Relaxed structures: Ca2Pt3PdZn4

In Ca2Pt3PdZn4, one Zn atom in 12 (site 2 of 3) was replaced by Al, Cu or Ag. All runs used one cell of 30 atoms, in which the atoms and the lattice relaxed.

Ca2Pt3PdZn4 (C222), relaxed in r2SCAN:
{"group": "C222", "cell": {"a": 5.885, "b": 5.887, "c": 10.623}, "sites": [["Ca", "4k", 0.25, 0.25, 0.2458], ["Pd", "2a", 0, 0, 0], ["Pt", "2b", 0, 0.5, 0], ["Pt", "4k", 0.25, 0.25, 0.6368], ["Zn", "2c", 0, 0.5, 0.5], ["Zn", "2d", 0, 0, 0.5], ["Zn", "4k", 0.25, 0.25, 0.8679]]}

Ca2Pt3PdZn4 (started in C222), relaxed in PBEsol (doubtful: it relaxed to a cell whose proportions differ from the given one's by over 8%):
{"group": "P-4m2", "cell": {"a": 4.104, "c": 10.718}, "sites": [["Ca", "2g", 0, 0.5, 0.7544], ["Pd", "1a", 0, 0, 0], ["Pt", "1b", 0.5, 0.5, 0], ["Pt", "2g", 0, 0.5, 0.3618], ["Zn", "1c", 0.5, 0.5, 0.5], ["Zn", "1d", 0, 0, 0.5], ["Zn", "2g", 0, 0.5, 0.1336]]}

Ca2Pt3PdZn4 (C222), relaxed in HSE06:
{"group": "C222", "cell": {"a": 5.932, "b": 5.937, "c": 10.671}, "sites": [["Ca", "4k", 0.25, 0.25, 0.2451], ["Pd", "2a", 0, 0, 0], ["Pt", "2b", 0, 0.5, 0], ["Pt", "4k", 0.25, 0.25, 0.6371], ["Zn", "2c", 0, 0.5, 0.5], ["Zn", "2d", 0, 0, 0.5], ["Zn", "4k", 0.25, 0.25, 0.869]]}

Al substituting for Zn (site 2 of 3) in Ca2Pt3PdZn4 (C222), 1 in 12, relaxed in r2SCAN:
{"group": "C222", "cell": {"a": 5.904, "b": 17.681, "c": 10.591}, "sites": [["Al", "2d", 0, 0, 0.5], ["Ca", "4k", 0.25, 0.25, 0.7559], ["Ca", "8l", 0.2497, 0.4161, 0.2438], ["Pd", "2a", 0, 0, 0], ["Pd", "4g", 0, 0.3341, 0], ["Pt", "2b", 0, 0.5, 0], ["Pt", "4g", 0, 0.1659, 0], ["Pt", "4k", 0.25, 0.25, 0.3622], ["Pt", "8l", 0.2428, 0.0817, 0.6338], ["Zn", "2c", 0, 0.5, 0.5], ["Zn", "4h", 0, 0.1684, 0.5], ["Zn", "4h", 0, 0.3337, 0.5], ["Zn", "4k", 0.25, 0.25, 0.1304], ["Zn", "8l", 0.2498, 0.0829, 0.8669]]}

Al substituting for Zn (site 2 of 3) in Ca2Pt3PdZn4 (C222), 1 in 12, relaxed in PBEsol (doubtful: it relaxed to a cell whose proportions differ from the given one's by over 8%):
{"group": "C222", "cell": {"a": 5.82, "b": 17.441, "c": 10.69}, "sites": [["Al", "2d", 0, 0, 0.5], ["Ca", "4k", 0.25, 0.25, 0.7556], ["Ca", "8l", 0.2494, 0.4161, 0.2434], ["Pd", "2a", 0, 0, 0], ["Pd", "4g", 0, 0.3339, 0], ["Pt", "2b", 0, 0.5, 0], ["Pt", "4g", 0, 0.1661, 0], ["Pt", "4k", 0.25, 0.25, 0.361], ["Pt", "8l", 0.243, 0.0818, 0.6357], ["Zn", "2c", 0, 0.5, 0.5], ["Zn", "4h", 0, 0.1684, 0.5], ["Zn", "4h", 0, 0.3338, 0.5], ["Zn", "4k", 0.25, 0.25, 0.1323], ["Zn", "8l", 0.2497, 0.083, 0.8657]]}

Al substituting for Zn (site 2 of 3) in Ca2Pt3PdZn4 (C222), 1 in 12, relaxed in HSE06:
{"group": "C222", "cell": {"a": 5.95, "b": 17.827, "c": 10.629}, "sites": [["Al", "2d", 0, 0, 0.5], ["Ca", "4k", 0.25, 0.25, 0.7567], ["Ca", "8l", 0.2496, 0.416, 0.2437], ["Pd", "2a", 0, 0, 0], ["Pd", "4g", 0, 0.3345, 0], ["Pt", "2b", 0, 0.5, 0], ["Pt", "4g", 0, 0.1657, 0], ["Pt", "4k", 0.25, 0.25, 0.3616], ["Pt", "8l", 0.2407, 0.0812, 0.6333], ["Zn", "2c", 0, 0.5, 0.5], ["Zn", "4h", 0, 0.1687, 0.5], ["Zn", "4h", 0, 0.334, 0.5], ["Zn", "4k", 0.25, 0.25, 0.1289], ["Zn", "8l", 0.2496, 0.0828, 0.8674]]}

Cu substituting for Zn (site 2 of 3) in Ca2Pt3PdZn4 (C222), 1 in 12, relaxed in r2SCAN:
{"group": "C222", "cell": {"a": 5.857, "b": 17.573, "c": 10.669}, "sites": [["Ca", "4k", 0.25, 0.25, 0.7509], ["Ca", "8l", 0.2499, 0.0827, 0.2476], ["Cu", "2d", 0, 0, 0.5], ["Pd", "2a", 0, 0, 0], ["Pd", "4g", 0, 0.3324, 0], ["Pt", "2b", 0, 0.5, 0], ["Pt", "4g", 0, 0.1675, 0], ["Pt", "4k", 0.25, 0.25, 0.3654], ["Pt", "8l", 0.2495, 0.4176, 0.6386], ["Zn", "2c", 0, 0.5, 0.5], ["Zn", "4h", 0, 0.1638, 0.5], ["Zn", "4h", 0, 0.3347, 0.5], ["Zn", "4k", 0.25, 0.25, 0.1347], ["Zn", "8l", 0.2494, 0.416, 0.8682]]}

Cu substituting for Zn (site 2 of 3) in Ca2Pt3PdZn4 (C222), 1 in 12, relaxed in PBEsol (doubtful: it relaxed to a cell whose proportions differ from the given one's by over 8%):
{"group": "C222", "cell": {"a": 5.788, "b": 17.347, "c": 10.736}, "sites": [["Ca", "4k", 0.25, 0.25, 0.7512], ["Ca", "8l", 0.25, 0.0827, 0.2475], ["Cu", "2d", 0, 0, 0.5], ["Pd", "2a", 0, 0, 0], ["Pd", "4g", 0, 0.3325, 0], ["Pt", "2b", 0, 0.5, 0], ["Pt", "4g", 0, 0.1675, 0], ["Pt", "4k", 0.25, 0.25, 0.3642], ["Pt", "8l", 0.2497, 0.4177, 0.6396], ["Zn", "2c", 0, 0.5, 0.5], ["Zn", "4h", 0, 0.1637, 0.5], ["Zn", "4h", 0, 0.3347, 0.5], ["Zn", "4k", 0.25, 0.25, 0.1359], ["Zn", "8l", 0.2495, 0.416, 0.8668]]}

Cu substituting for Zn (site 2 of 3) in Ca2Pt3PdZn4 (C222), 1 in 12, relaxed in HSE06:
{"group": "C222", "cell": {"a": 5.9, "b": 17.715, "c": 10.727}, "sites": [["Ca", "4k", 0.25, 0.25, 0.7515], ["Ca", "8l", 0.2495, 0.0825, 0.2472], ["Cu", "2d", 0, 0, 0.5], ["Pd", "2a", 0, 0, 0], ["Pd", "4g", 0, 0.3322, 0], ["Pt", "2b", 0, 0.5, 0], ["Pt", "4g", 0, 0.1677, 0], ["Pt", "4k", 0.25, 0.25, 0.3651], ["Pt", "8l", 0.248, 0.4172, 0.6396], ["Zn", "2c", 0, 0.5, 0.5], ["Zn", "4h", 0, 0.1635, 0.5], ["Zn", "4h", 0, 0.3345, 0.5], ["Zn", "4k", 0.25, 0.25, 0.1339], ["Zn", "8l", 0.2494, 0.4159, 0.8696]]}

Ag substituting for Zn (site 2 of 3) in Ca2Pt3PdZn4 (C222), 1 in 12, relaxed in r2SCAN:
{"group": "C222", "cell": {"a": 5.869, "b": 17.606, "c": 10.759}, "sites": [["Ag", "2d", 0, 0, 0.5], ["Ca", "4k", 0.25, 0.25, 0.7539], ["Ca", "8l", 0.2478, 0.0828, 0.2456], ["Pd", "2a", 0, 0, 0], ["Pd", "4g", 0, 0.3318, 0], ["Pt", "2b", 0, 0.5, 0], ["Pt", "4g", 0, 0.1678, 0], ["Pt", "4k", 0.25, 0.25, 0.3634], ["Pt", "8l", 0.2338, 0.4125, 0.6439], ["Zn", "2c", 0, 0.5, 0.5], ["Zn", "4h", 0, 0.1639, 0.5], ["Zn", "4h", 0, 0.3314, 0.5], ["Zn", "4k", 0.25, 0.25, 0.1342], ["Zn", "8l", 0.2488, 0.4159, 0.8708]]}

Ag substituting for Zn (site 2 of 3) in Ca2Pt3PdZn4 (C222), 1 in 12, relaxed in PBEsol (doubtful: it relaxed to a cell whose proportions differ from the given one's by over 8%):
{"group": "C222", "cell": {"a": 5.796, "b": 17.376, "c": 10.827}, "sites": [["Ag", "2d", 0, 0, 0.5], ["Ca", "4k", 0.25, 0.25, 0.7546], ["Ca", "8l", 0.247, 0.0827, 0.246], ["Pd", "2a", 0, 0, 0], ["Pd", "4g", 0, 0.332, 0], ["Pt", "2b", 0, 0.5, 0], ["Pt", "4g", 0, 0.1676, 0], ["Pt", "4k", 0.25, 0.25, 0.362], ["Pt", "8l", 0.2341, 0.4126, 0.6445], ["Zn", "2c", 0, 0.5, 0.5], ["Zn", "4h", 0, 0.1639, 0.5], ["Zn", "4h", 0, 0.3312, 0.5], ["Zn", "4k", 0.25, 0.25, 0.1352], ["Zn", "8l", 0.2487, 0.416, 0.869]]}

Ag substituting for Zn (site 2 of 3) in Ca2Pt3PdZn4 (C222), 1 in 12, relaxed in HSE06:
{"group": "C222", "cell": {"a": 5.91, "b": 17.743, "c": 10.818}, "sites": [["Ag", "2d", 0, 0, 0.5], ["Ca", "4k", 0.25, 0.25, 0.7543], ["Ca", "8l", 0.2478, 0.0827, 0.2452], ["Pd", "2a", 0, 0, 0], ["Pd", "4g", 0, 0.3316, 0], ["Pt", "2b", 0, 0.5, 0], ["Pt", "4g", 0, 0.1679, 0], ["Pt", "4k", 0.25, 0.25, 0.3631], ["Pt", "8l", 0.234, 0.4126, 0.6445], ["Zn", "2c", 0, 0.5, 0.5], ["Zn", "4h", 0, 0.1638, 0.5], ["Zn", "4h", 0, 0.3315, 0.5], ["Zn", "4k", 0.25, 0.25, 0.1335], ["Zn", "8l", 0.2487, 0.4158, 0.8719]]}
